Relaxed structures from a DFT study of Si on O's site in HfO2 (P21/c)

They can include metastable forms and reference structures, such as a clean host or a free molecule. Learned potentials proposed many of the starting structures, and made any amorphous part.

A periodic cell (Hf24O47Si, charge +4), relaxed in r2SCAN:
72
Lattice="5.9776 -5.1817 -5.2301 5.9776 5.1817 -5.2301 3.3847 0 10.4407" pbc="T T T"
O 8.45 0.846 -7.044
Hf 10.152 -0.224 -6.8
Hf 7.288 2.351 -6.311
O 9.018 -1.771 -6.046
O 10.727 1.253 -5.3
O 11.414 -1.195 -5.217
O 6.239 -1.272 -5.111
O 6.185 3.882 -5.129
O 7.943 1.785 -4.352
Hf 9.93 -2.212 -4.275
Hf 9.663 2.796 -4.102
O 8.015 -3.287 -3.952
Hf 6.865 0.181 -3.696
Hf 12.035 0.228 -3.711
O 8.706 -0.733 -3.545
O 5.291 1.321 -2.692
O 10.429 1.345 -2.701
O 5.382 -3.896 -2.645
O 10.994 -1.313 -2.57
O 5.745 -1.343 -2.494
O 5.806 3.834 -2.532
Si 8.431 -3.377 -2.309
O 12.787 0.898 -1.869
O 7.592 0.742 -1.741
O 2.434 0.858 -1.703
Hf 9.401 -0.149 -1.616
Hf 4.153 -0.179 -1.516
Hf 14.451 -0.24 -1.542
O 8.241 -2.055 -1.3
Hf 6.454 2.323 -1.106
Hf 6.122 -2.74 -0.994
O 3.035 -1.748 -0.777
O 8.17 3.402 -0.822
O 10.016 1.226 -0.116
O 4.848 1.274 -0.051
O 5.307 -1.253 0.12
O 10.345 -1.309 0.051
O 7.177 -3.456 0.649
O 7.154 1.737 0.813
O 12.355 1.66 0.79
Hf 8.927 -2.483 1.089
Hf 8.895 2.761 1.117
Hf 0.792 0.053 1.491
Hf 6.075 0.174 1.496
Hf 11.101 0.195 1.502
O 7.732 -0.896 1.655
O 12.821 -0.9 1.789
O 7.766 4.331 1.774
O 2.587 -0.812 1.879
O 9.536 -3.838 2.509
O 9.521 1.299 2.49
O 4.133 1.508 2.635
O 9.997 -1.354 2.706
O 4.945 -1.337 2.727
O 10.031 3.824 2.738
O 6.629 0.827 3.37
Hf 8.445 -0.201 3.684
Hf 3.482 -0.432 3.813
Hf 10.624 -2.746 4.1
Hf 5.636 -2.85 4.165
Hf 5.587 2.401 4.186
O 7.323 -1.726 4.422
O 7.276 3.446 4.412
O 9.217 -3.948 5.141
O 3.974 1.159 5.147
O 9.072 1.217 5.098
O 4.537 -1.34 5.383
O 6.269 1.717 6.049
Hf 8.039 -2.37 6.311
Hf 8.009 2.747 6.309
Hf 5.131 0.17 6.79
O 6.847 -0.871 7.048

A periodic cell (Hf24O47Si, charge -1, atomic moments summing to 0.7 μB), relaxed in r2SCAN:
72
Lattice="5.9776 -5.1817 -5.2301 5.9776 5.1817 -5.2301 3.3847 0 10.4407" pbc="T T T"
O 8.484 0.868 -7.032
Hf 10.276 -0.176 -6.757
Hf 7.297 -2.772 -6.318
Hf 7.325 2.382 -6.326
O 9.011 -1.708 -6.054
O 10.65 1.347 -5.318
O 11.261 -1.309 -5.119
O 6.223 -1.241 -5.133
O 6.237 3.94 -5.132
O 8.009 -3.424 -4.382
O 7.975 1.796 -4.363
Hf 9.75 -2.363 -4.152
Hf 9.745 2.801 -4.107
Hf 12.051 0.226 -3.815
Hf 6.862 0.212 -3.713
O 8.589 -0.841 -3.453
O 5.25 -3.784 -2.784
O 5.289 1.32 -2.748
O 10.383 1.297 -2.719
O 5.775 3.765 -2.564
O 10.897 -1.352 -2.527
O 5.748 -1.293 -2.539
O 7.548 0.752 -1.772
O 12.733 0.795 -1.828
O 2.47 0.887 -1.807
Hf 14.477 -0.22 -1.565
Hf 4.182 -0.171 -1.545
Hf 9.341 -0.234 -1.549
Hf 6.265 -2.663 -1.051
Hf 6.474 2.348 -1.12
Si 7.29 -4.892 -1.024
O 8.357 3.174 -0.968
O 8.144 -1.794 -0.866
O 3.04 -1.707 -0.821
O 10.021 1.206 -0.117
O 4.866 1.274 -0.137
O 10.47 -1.267 0.084
O 5.3 -1.178 0.096
O 12.298 1.725 0.769
O 7.163 1.782 0.805
O 6.985 -3.148 1.039
Hf 8.936 2.784 1.028
Hf 8.847 -2.375 1.052
Hf 0.917 0.202 1.519
Hf 6.037 0.241 1.486
Hf 11.141 0.203 1.515
O 7.816 -0.727 1.715
O 2.692 -0.762 1.776
O 12.866 -0.848 1.777
O 7.759 4.273 1.785
O 9.527 -3.846 2.446
O 4.464 1.322 2.483
O 9.568 1.351 2.475
O 5.044 -1.418 2.652
O 10.037 -1.34 2.7
O 10.075 3.853 2.694
O 6.734 0.849 3.417
Hf 3.615 -0.236 3.695
Hf 8.475 -0.199 3.662
Hf 5.609 -2.884 4.079
Hf 5.602 2.416 4.125
O 7.322 -1.75 4.334
O 7.326 3.45 4.394
O 9.113 -3.912 5.062
O 4.089 1.276 5.095
O 9.117 1.257 5.074
O 4.563 -1.26 5.315
O 6.336 1.746 6.033
Hf 8.023 -2.36 6.259
Hf 8.052 2.808 6.288
Hf 5.145 0.238 6.727
O 6.85 -0.847 6.991

A periodic cell (Hf24O47Si, charge +1, atomic moments summing to 0.6 μB), relaxed in r2SCAN:
72
Lattice="5.9776 -5.1817 -5.2301 5.9776 5.1817 -5.2301 3.3847 0 10.4407" pbc="T T T"
O 8.486 0.876 -7.036
Hf 10.216 -0.195 -6.747
Hf 7.296 -2.782 -6.331
Hf 7.304 2.377 -6.322
Si 13.279 -0.043 -6.174
O 9.009 -1.72 -6.051
O 10.685 1.314 -5.315
O 6.224 -1.251 -5.119
O 11.258 -1.339 -5.115
O 6.24 3.937 -5.135
O 8.013 -3.438 -4.382
O 7.98 1.783 -4.376
Hf 9.727 -2.35 -4.14
Hf 9.742 2.793 -4.131
Hf 11.989 0.231 -3.774
Hf 6.857 0.213 -3.714
O 8.586 -0.828 -3.446
O 5.398 -3.83 -2.727
O 5.268 1.325 -2.743
O 10.376 1.328 -2.713
O 5.759 -1.323 -2.51
O 10.896 -1.322 -2.523
O 5.831 3.815 -2.501
O 7.578 0.828 -1.781
O 12.724 0.82 -1.837
O 2.47 0.872 -1.818
Hf 4.17 -0.227 -1.552
Hf 14.465 -0.195 -1.583
Hf 9.337 -0.212 -1.546
Hf 6.34 2.267 -1.114
Hf 6.334 -2.722 -1.019
O 8.181 -1.838 -0.902
O 8.046 3.557 -0.902
O 3.023 -1.715 -0.804
O 4.842 1.216 -0.126
O 9.967 1.287 -0.132
O 5.352 -1.244 0.063
O 10.477 -1.224 0.081
O 12.31 1.715 0.775
O 7.194 1.763 0.761
O 7.056 -3.217 0.955
Hf 8.893 -2.368 1.055
Hf 8.939 2.8 1.078
Hf 0.922 0.183 1.454
Hf 6.079 0.227 1.464
Hf 11.136 0.218 1.515
O 7.819 -0.756 1.716
O 7.745 4.32 1.747
O 2.7 -0.77 1.797
O 12.881 -0.841 1.788
O 9.54 -3.84 2.441
O 4.487 1.355 2.464
O 9.561 1.358 2.479
O 5.049 -1.392 2.643
O 10.048 -1.332 2.707
O 10.05 3.85 2.679
O 6.727 0.85 3.401
Hf 3.694 -0.153 3.618
Hf 8.472 -0.206 3.675
Hf 5.619 -2.86 4.101
Hf 5.624 2.444 4.119
O 7.323 -1.74 4.368
O 7.342 3.459 4.385
O 9.115 -3.92 5.066
O 4.086 1.295 5.081
O 9.111 1.254 5.082
O 4.496 -1.255 5.275
O 6.336 1.757 6.023
Hf 8.052 -2.377 6.281
Hf 8.045 2.814 6.285
Hf 5.157 0.239 6.722
O 6.849 -0.872 6.988

A periodic cell (Hf24O47Si, charge +3, atomic moments summing to 0.6 μB), relaxed in r2SCAN:
72
Lattice="5.9776 -5.1817 -5.2301 5.9776 5.1817 -5.2301 3.3847 0 10.4407" pbc="T T T"
O 8.445 0.898 -7.05
Hf 10.085 -0.143 -6.768
Hf 7.307 -2.77 -6.344
Hf 7.264 2.391 -6.305
O 9.08 -1.718 -6.038
O 10.712 1.292 -5.309
O 11.48 -1.249 -5.173
O 6.242 -1.256 -5.125
O 6.188 3.922 -5.097
O 8.063 -3.426 -4.394
O 7.985 1.766 -4.39
Hf 9.764 -2.352 -4.154
Hf 9.724 2.792 -4.136
Hf 6.866 0.199 -3.723
Hf 11.976 0.29 -3.669
O 8.614 -0.832 -3.469
O 5.488 -3.837 -2.707
O 10.38 1.349 -2.688
O 5.294 1.412 -2.743
O 10.908 -1.332 -2.558
O 5.751 -1.3 -2.501
O 6.042 4.019 -2.296
O 7.603 0.789 -1.789
O 12.711 0.839 -1.793
O 2.479 0.891 -1.828
Hf 14.441 -0.193 -1.572
Hf 4.149 -0.237 -1.549
Hf 9.351 -0.238 -1.548
Hf 6.38 2.159 -1.093
Hf 6.362 -2.722 -1.005
Si 6.937 4.834 -1.034
O 8.195 -1.863 -0.916
O 2.993 -1.696 -0.781
O 8.061 3.581 -0.818
O 4.852 1.221 -0.117
O 9.967 1.263 -0.106
O 5.343 -1.264 0.083
O 10.483 -1.251 0.068
O 7.199 1.721 0.77
O 12.327 1.705 0.803
O 7.094 -3.289 0.915
Hf 8.909 -2.383 1.062
Hf 8.918 2.796 1.123
Hf 0.921 0.223 1.371
Hf 6.067 0.194 1.499
Hf 11.107 0.217 1.484
O 7.797 -0.81 1.738
O 7.74 4.366 1.742
O 2.652 -0.789 1.832
O 12.941 -0.844 1.795
O 9.538 -3.835 2.463
O 4.442 1.334 2.479
O 9.551 1.348 2.486
O 5.001 -1.359 2.689
O 10.075 -1.323 2.697
O 10.028 3.855 2.709
O 6.72 0.838 3.399
Hf 3.614 -0.2 3.624
Hf 8.466 -0.219 3.672
Hf 5.572 2.399 4.089
Hf 5.602 -2.831 4.159
O 7.306 3.426 4.341
O 7.316 -1.734 4.403
O 9.145 -3.912 5.06
O 3.991 1.24 5.077
O 9.092 1.244 5.084
O 4.469 -1.282 5.295
O 6.273 1.732 5.989
Hf 7.959 2.751 6.209
Hf 8.054 -2.359 6.29
Hf 5.119 0.211 6.735
O 6.837 -0.87 7.004

A periodic cell (Hf24O47Si, charge +6), relaxed in r2SCAN:
72
Lattice="5.9776 -5.1817 -5.2301 5.9776 5.1817 -5.2301 3.3847 0 10.4407" pbc="T T T"
O 8.449 0.869 -7.061
Hf 10.143 -0.189 -6.804
Hf 7.266 2.347 -6.323
O 8.995 -1.721 -5.973
O 10.756 1.264 -5.331
O 6.256 -1.261 -5.171
O 11.473 -1.158 -5.234
O 6.156 3.864 -5.121
Hf 10.096 -2.329 -4.408
O 8.028 1.585 -4.438
Hf 9.68 2.76 -4.164
Hf 6.731 0.182 -3.759
Hf 12.053 0.288 -3.729
O 8.367 -2.043 -3.4
O 5.303 1.294 -2.77
O 5.283 -3.905 -2.704
O 10.426 1.323 -2.726
O 10.785 -1.306 -2.562
O 5.745 -1.353 -2.52
O 5.771 3.807 -2.545
O 7.689 -4.141 -1.977
Si 8.83 -2.929 -2.031
O 7.674 0.742 -1.933
O 12.808 0.955 -1.877
O 2.497 0.911 -1.717
Hf 14.485 -0.193 -1.561
Hf 4.169 -0.243 -1.516
Hf 9.467 -0.014 -1.453
Hf 6.537 2.291 -1.192
Hf 6.184 -2.779 -1.062
O 8.188 -1.764 -0.983
O 8.184 3.408 -0.872
O 2.996 -1.745 -0.789
O 9.721 -3.631 -0.585
O 4.911 1.257 -0.182
O 10.037 1.366 -0.11
O 5.307 -1.272 0.086
O 10.428 -1.179 0.083
O 7.178 -3.438 0.676
O 7.173 1.72 0.729
O 12.38 1.693 0.74
Hf 8.897 -2.348 1.06
Hf 8.883 2.83 1.096
Hf 0.746 0 1.545
Hf 6.031 0.179 1.463
Hf 11.135 0.261 1.502
O 7.697 -0.862 1.703
O 2.544 -0.867 1.787
O 12.788 -0.922 1.821
O 7.71 4.306 1.826
O 9.572 -3.824 2.385
O 4.174 1.387 2.359
O 9.521 1.356 2.47
O 4.915 -1.332 2.687
O 9.978 -1.293 2.658
O 10.037 3.862 2.731
O 6.651 0.897 3.317
Hf 8.429 -0.157 3.64
Hf 3.41 -0.386 3.672
Hf 10.635 -2.683 3.969
Hf 5.675 -2.769 4.126
Hf 5.679 2.467 4.111
O 7.328 -1.671 4.419
O 7.282 3.539 4.428
O 9.036 1.235 5.094
O 9.413 -3.902 5.159
O 4.467 -1.12 5.336
O 6.167 1.719 5.96
Hf 8.074 -2.387 6.285
Hf 7.958 2.762 6.297
Hf 5.207 0.139 6.839
O 6.87 -0.899 7.053

A periodic cell (Hf24O47Si, charge +5, atomic moments summing to 0.6 μB), relaxed in r2SCAN:
72
Lattice="5.9776 -5.1817 -5.2301 5.9776 5.1817 -5.2301 3.3847 0 10.4407" pbc="T T T"
O 8.475 0.887 -7.094
Hf 10.166 -0.201 -6.838
Hf 7.275 2.332 -6.332
O 8.953 -1.659 -6.012
O 10.758 1.238 -5.343
O 11.42 -1.212 -5.242
O 6.246 -1.295 -5.123
O 6.194 3.865 -5.14
Hf 9.97 -2.352 -4.446
O 8.044 1.563 -4.45
Hf 9.671 2.762 -4.153
Hf 6.779 0.153 -3.727
Hf 12.032 0.236 -3.729
O 8.49 -1.67 -3.2
O 5.32 1.286 -2.771
O 5.293 -3.9 -2.734
O 10.419 1.317 -2.742
O 5.796 3.827 -2.567
O 5.742 -1.363 -2.495
O 10.899 -1.302 -2.541
O 7.683 -4.059 -2.015
Si 8.829 -2.862 -1.985
O 7.681 0.773 -1.909
O 12.793 0.934 -1.885
O 2.514 0.9 -1.778
Hf 14.483 -0.21 -1.586
Hf 4.174 -0.244 -1.512
Hf 9.462 -0.054 -1.494
Hf 6.521 2.313 -1.191
Hf 6.174 -2.79 -1.037
O 8.157 -1.763 -0.877
O 8.159 3.449 -0.853
O 3 -1.744 -0.783
O 9.721 -3.624 -0.572
O 4.92 1.249 -0.184
O 10.023 1.345 -0.134
O 5.302 -1.28 0.106
O 10.422 -1.196 0.088
O 7.172 -3.472 0.693
O 7.193 1.704 0.722
O 12.341 1.699 0.736
Hf 8.892 -2.361 1.097
Hf 8.895 2.818 1.079
Hf 0.792 0.091 1.453
Hf 6.042 0.191 1.46
Hf 11.126 0.243 1.5
O 7.686 -0.877 1.73
O 2.535 -0.9 1.815
O 12.797 -0.927 1.791
O 7.713 4.288 1.804
O 9.575 -3.86 2.377
O 4.117 1.439 2.364
O 9.518 1.337 2.467
O 4.906 -1.322 2.689
O 9.978 -1.316 2.696
O 10.049 3.839 2.708
O 6.642 0.893 3.314
Hf 3.393 -0.369 3.656
Hf 8.439 -0.181 3.655
Hf 10.649 -2.762 4.034
Hf 5.658 -2.784 4.112
Hf 5.694 2.474 4.112
O 7.308 -1.673 4.419
O 7.317 3.511 4.424
O 9.256 -3.937 5.094
O 9.062 1.217 5.092
O 4.465 -1.125 5.315
O 6.2 1.711 5.957
Hf 8.049 -2.394 6.288
Hf 8.007 2.767 6.295
Hf 5.216 0.141 6.811
O 6.869 -0.91 7.054

A periodic cell (Hf24O47Si, charge -4), relaxed in r2SCAN:
72
Lattice="5.9776 -5.1817 -5.2301 5.9776 5.1817 -5.2301 3.3847 0 10.4407" pbc="T T T"
O 8.496 0.908 -7.052
Hf 10.224 -0.222 -6.744
Hf 7.303 -2.804 -6.364
Hf 7.285 2.384 -6.335
O 9.043 -1.729 -6.025
O 10.599 1.214 -5.258
O 6.19 3.935 -5.163
O 6.224 -1.3 -5.055
O 11.341 -1.317 -5.119
O 8.175 -3.654 -4.683
O 7.971 1.765 -4.456
Hf 9.743 -2.474 -4.109
Hf 9.713 2.76 -4.103
Hf 6.847 0.24 -3.717
Hf 11.924 0.168 -3.739
Hf 6.978 -4.796 -3.451
O 8.597 -0.802 -3.514
O 5.279 1.37 -2.784
O 5.156 -3.809 -2.721
O 10.367 1.287 -2.688
O 5.697 -1.25 -2.485
O 10.986 -1.325 -2.544
O 5.794 3.849 -2.528
Si 8.366 -3.273 -1.876
O 2.525 0.939 -1.933
O 7.653 1.002 -1.945
O 12.73 0.819 -1.811
Hf 9.239 -0.34 -1.558
Hf 4.17 -0.18 -1.522
Hf 14.478 -0.189 -1.543
Hf 11.555 2.265 -1.089
Hf 6.444 2.391 -1.137
Hf 6.184 -2.754 -1.013
O 2.979 -1.678 -0.803
O 8.182 3.468 -0.781
O 7.668 -1.057 -0.447
O 4.941 1.259 -0.224
O 9.976 1.182 -0.119
O 10.453 -1.323 0.099
O 5.15 -1.222 0.168
Hf 8.732 -2.516 0.686
O 7.251 1.7 0.747
O 12.29 1.66 0.79
O 6.913 -3.347 0.923
Hf 8.92 2.81 1.075
Hf 6.245 0.092 1.412
Hf 11.079 0.154 1.53
O 7.756 4.352 1.748
O 12.83 -0.895 1.781
O 2.558 -0.954 1.935
O 7.866 -1.015 1.94
O 4.766 1.218 2.334
O 9.539 -3.814 2.423
O 9.556 1.357 2.48
O 5.03 -1.44 2.702
O 10.042 3.874 2.697
O 10.2 -1.221 2.86
O 6.873 0.839 3.38
Hf 3.515 -0.376 3.667
Hf 8.509 -0.297 3.726
Hf 5.583 2.332 4.04
O 7.294 3.458 4.343
O 7.272 -1.748 4.454
O 9.106 -3.875 5.084
O 4.165 1.095 5.104
O 9.129 1.228 5.083
O 4.552 -1.362 5.359
O 6.382 1.699 5.948
Hf 8.057 2.85 6.249
Hf 8.011 -2.389 6.313
Hf 5.163 0.231 6.714
O 6.815 -0.904 7.027

A periodic cell (Hf24O47Si, charge -3, atomic moments summing to 0.7 μB), relaxed in r2SCAN:
72
Lattice="5.9776 -5.1817 -5.2301 5.9776 5.1817 -5.2301 3.3847 0 10.4407" pbc="T T T"
O 8.487 0.903 -7.058
Hf 10.179 -0.236 -6.745
Hf 7.298 -2.801 -6.365
Hf 7.292 2.383 -6.343
O 9.028 -1.729 -6.016
O 10.644 1.211 -5.286
O 11.342 -1.287 -5.12
O 6.205 3.955 -5.133
O 6.224 -1.301 -5.05
O 8.197 -3.686 -4.696
O 7.987 1.762 -4.466
Hf 9.749 -2.48 -4.105
Hf 9.713 2.762 -4.106
Hf 6.854 0.247 -3.722
Hf 11.912 0.159 -3.705
Hf 6.95 -4.837 -3.566
O 8.605 -0.789 -3.52
O 5.287 1.38 -2.783
O 5.204 -3.828 -2.695
O 10.373 1.285 -2.695
O 10.97 -1.34 -2.527
O 5.689 -1.241 -2.483
O 5.791 3.877 -2.507
Si 8.348 -3.269 -1.904
O 2.522 0.953 -1.943
O 7.658 1.01 -1.945
O 12.734 0.824 -1.808
Hf 9.221 -0.335 -1.554
Hf 4.161 -0.16 -1.521
Hf 14.474 -0.193 -1.544
Hf 11.557 2.272 -1.083
Hf 6.448 2.401 -1.136
Hf 6.158 -2.708 -1.027
O 2.985 -1.676 -0.806
O 8.169 3.515 -0.782
O 7.661 -1.043 -0.413
O 4.941 1.279 -0.226
O 9.978 1.181 -0.128
O 10.422 -1.343 0.086
O 5.153 -1.215 0.167
Hf 8.734 -2.522 0.73
O 7.256 1.704 0.738
O 12.298 1.651 0.797
O 6.927 -3.388 0.882
Hf 8.918 2.816 1.075
Hf 6.264 0.086 1.406
Hf 11.067 0.151 1.514
O 12.82 -0.902 1.785
O 7.742 4.337 1.769
O 2.563 -0.946 1.915
O 7.848 -1.055 1.97
O 4.766 1.202 2.334
O 9.527 -3.815 2.43
O 9.557 1.352 2.47
O 5.024 -1.443 2.701
O 10.038 3.875 2.704
O 10.193 -1.23 2.848
O 6.887 0.842 3.371
Hf 3.524 -0.361 3.661
Hf 8.514 -0.298 3.735
Hf 5.604 2.316 4.042
O 7.307 3.455 4.353
O 7.276 -1.747 4.474
O 9.122 -3.886 5.111
O 4.172 1.096 5.109
O 9.138 1.239 5.081
O 4.549 -1.363 5.355
O 6.388 1.693 5.945
Hf 8.005 -2.386 6.324
Hf 8.052 2.844 6.258
Hf 5.162 0.228 6.715
O 6.814 -0.903 7.033

A periodic cell (Hf24O47Si, charge +3, atomic moments summing to 0.6 μB), relaxed in r2SCAN:
72
Lattice="5.9776 -5.1817 -5.2301 5.9776 5.1817 -5.2301 3.3847 0 10.4407" pbc="T T T"
O 8.479 0.863 -7.084
Hf 10.201 -0.217 -6.829
Hf 7.279 -2.808 -6.326
Hf 7.288 2.322 -6.332
O 9.019 -1.694 -6.021
O 11.466 -1.238 -5.252
O 10.754 1.203 -5.321
O 6.221 -1.3 -5.119
O 6.205 3.871 -5.141
Hf 10.02 -2.339 -4.393
O 8.029 1.619 -4.416
O 8.111 -3.48 -4.336
Hf 9.694 2.781 -4.133
Hf 6.817 0.149 -3.709
Hf 12.036 0.217 -3.724
O 8.521 -1.266 -3.304
O 5.291 -3.926 -2.723
O 5.33 1.288 -2.747
O 10.409 1.319 -2.726
Si 8.237 -2.91 -2.573
O 10.983 -1.303 -2.606
O 5.807 3.805 -2.562
O 5.715 -1.346 -2.507
O 12.764 0.88 -1.865
O 7.669 0.754 -1.846
O 2.505 0.891 -1.802
Hf 14.452 -0.25 -1.566
Hf 4.163 -0.248 -1.544
Hf 9.436 -0.208 -1.544
Hf 6.529 2.315 -1.175
Hf 6.241 -2.827 -1.06
O 8.281 -1.941 -0.98
O 3.003 -1.741 -0.772
O 8.181 3.437 -0.845
O 4.906 1.231 -0.118
O 10.001 1.217 -0.127
O 5.326 -1.301 0.09
O 10.459 -1.299 0.07
O 7.189 -3.482 0.712
O 7.194 1.697 0.743
O 12.319 1.665 0.748
Hf 8.942 -2.486 1.056
Hf 8.912 2.774 1.082
Hf 6.123 0.109 1.435
Hf 0.819 0.106 1.475
Hf 11.122 0.189 1.506
O 7.771 -0.903 1.678
O 12.819 -0.93 1.774
O 7.759 4.301 1.767
O 2.559 -0.875 1.86
O 9.555 -3.875 2.491
O 9.521 1.294 2.478
O 3.94 1.618 2.633
O 10.011 -1.368 2.715
O 4.912 -1.3 2.685
O 10.045 3.808 2.709
O 6.596 0.828 3.302
Hf 3.413 -0.312 3.728
Hf 8.455 -0.231 3.665
Hf 5.599 -2.832 4.128
Hf 5.579 2.386 4.148
O 7.294 -1.721 4.392
O 7.289 3.424 4.383
O 9.166 -3.96 5.101
O 4.006 1.177 5.131
O 9.089 1.196 5.079
O 4.51 -1.316 5.324
O 6.313 1.673 5.983
Hf 8.02 -2.403 6.288
Hf 8.017 2.753 6.277
Hf 5.136 0.17 6.746
O 6.831 -0.918 7.03

A periodic cell (Hf24O47Si, charge +3, atomic moments summing to 0.6 μB), relaxed in r2SCAN:
72
Lattice="5.9776 -5.1817 -5.2301 5.9776 5.1817 -5.2301 3.3847 0 10.4407" pbc="T T T"
O 8.464 0.903 -7.053
Hf 10.098 -0.159 -6.746
Hf 7.3 -2.766 -6.351
Hf 7.277 2.392 -6.312
O 9.051 -1.71 -6.04
O 10.731 1.304 -5.325
O 11.394 -1.269 -5.139
O 6.242 -1.25 -5.123
O 6.193 3.923 -5.106
O 8.064 -3.431 -4.408
O 7.997 1.77 -4.402
Hf 9.76 -2.34 -4.151
Hf 9.731 2.799 -4.141
Hf 6.868 0.215 -3.722
Hf 11.975 0.274 -3.696
O 8.606 -0.823 -3.463
O 5.516 -3.816 -2.716
O 10.386 1.349 -2.704
O 5.299 1.441 -2.741
O 5.754 -1.274 -2.501
O 10.901 -1.323 -2.544
O 6.061 4.052 -2.278
O 7.605 0.821 -1.791
O 12.715 0.838 -1.813
O 2.481 0.9 -1.837
Hf 4.149 -0.219 -1.551
Hf 14.441 -0.191 -1.585
Hf 9.352 -0.22 -1.548
Hf 6.379 2.196 -1.081
Si 7.01 4.894 -1.09
Hf 6.363 -2.69 -1.014
O 8.198 -1.846 -0.919
O 2.999 -1.683 -0.783
O 8.076 3.608 -0.814
O 4.86 1.226 -0.12
O 9.98 1.271 -0.112
O 5.347 -1.252 0.081
O 10.487 -1.245 0.071
O 7.212 1.733 0.764
O 12.34 1.703 0.793
O 7.104 -3.3 0.894
Hf 8.911 -2.379 1.056
Hf 8.936 2.803 1.117
Hf 0.921 0.23 1.348
Hf 6.079 0.208 1.492
Hf 11.124 0.219 1.487
O 7.8 -0.806 1.731
O 7.742 4.358 1.738
O 2.659 -0.786 1.838
O 12.961 -0.844 1.804
O 9.539 -3.832 2.453
O 4.453 1.34 2.471
O 9.564 1.351 2.48
O 5.023 -1.364 2.675
O 10.075 -1.318 2.694
O 10.035 3.858 2.701
O 6.725 0.844 3.396
Hf 3.658 -0.201 3.614
Hf 8.47 -0.214 3.669
Hf 5.617 -2.836 4.147
Hf 5.572 2.409 4.085
O 7.305 3.435 4.337
O 7.325 -1.733 4.395
O 9.141 -3.912 5.051
O 3.997 1.244 5.069
O 9.099 1.25 5.079
O 4.491 -1.278 5.289
O 6.277 1.737 5.983
Hf 7.96 2.754 6.197
Hf 8.059 -2.35 6.288
Hf 5.125 0.217 6.73
O 6.844 -0.862 6.999

A periodic cell (Hf24O47Si, charge +1, atomic moments summing to 0.7 μB), relaxed in r2SCAN:
72
Lattice="5.9776 -5.1817 -5.2301 5.9776 5.1817 -5.2301 3.3847 0 10.4407" pbc="T T T"
O 8.444 0.852 -7.023
Hf 10.138 -0.258 -6.738
Hf 7.278 -2.797 -6.295
Hf 7.297 2.375 -6.327
O 9.008 -1.764 -6.024
O 10.685 1.238 -5.289
O 11.358 -1.236 -5.151
O 6.224 -1.267 -5.081
O 6.194 3.94 -5.132
O 8.047 -3.534 -4.428
O 7.943 1.837 -4.374
Hf 9.786 -2.386 -4.116
Hf 9.668 2.83 -4.082
Hf 6.858 0.238 -3.705
Hf 11.966 0.199 -3.724
O 8.652 -0.678 -3.557
O 5.295 -3.878 -2.668
O 10.4 1.336 -2.713
O 5.278 1.369 -2.731
O 5.7 -1.287 -2.483
O 10.989 -1.308 -2.531
O 5.796 3.881 -2.512
Si 8.333 -2.992 -2.1
O 12.747 0.891 -1.856
O 2.455 0.884 -1.816
O 7.603 0.853 -1.796
Hf 9.355 -0.2 -1.604
Hf 14.429 -0.222 -1.563
Hf 4.163 -0.142 -1.522
Hf 6.443 2.396 -1.109
Hf 6.084 -2.73 -1.006
O 8.03 -1.757 -0.828
O 3.04 -1.715 -0.79
O 8.158 3.529 -0.816
O 9.993 1.237 -0.142
O 4.894 1.292 -0.147
O 10.385 -1.294 0.071
O 5.272 -1.214 0.157
O 7.137 -3.505 0.696
O 7.219 1.732 0.764
O 12.299 1.693 0.806
Hf 8.882 -2.423 1.104
Hf 8.911 2.813 1.077
Hf 0.792 0.179 1.475
Hf 6.093 0.225 1.482
Hf 11.092 0.191 1.503
O 7.744 -0.928 1.805
O 12.816 -0.89 1.801
O 7.733 4.313 1.788
O 2.551 -0.805 1.897
O 4.638 1.241 2.441
O 9.518 -3.852 2.486
O 9.549 1.325 2.467
O 4.943 -1.38 2.729
O 10.05 -1.351 2.718
O 10.033 3.844 2.717
O 6.821 0.869 3.408
Hf 3.492 -0.294 3.707
Hf 8.486 -0.226 3.703
Hf 5.598 -2.841 4.142
Hf 5.595 2.364 4.096
O 7.301 -1.725 4.435
O 7.279 3.467 4.407
O 9.09 -3.926 5.119
O 4 1.238 5.096
O 9.113 1.252 5.088
O 4.526 -1.278 5.347
O 6.298 1.72 6.006
Hf 8.003 -2.354 6.311
Hf 8.007 2.796 6.288
Hf 5.132 0.217 6.744
O 6.825 -0.859 7.029
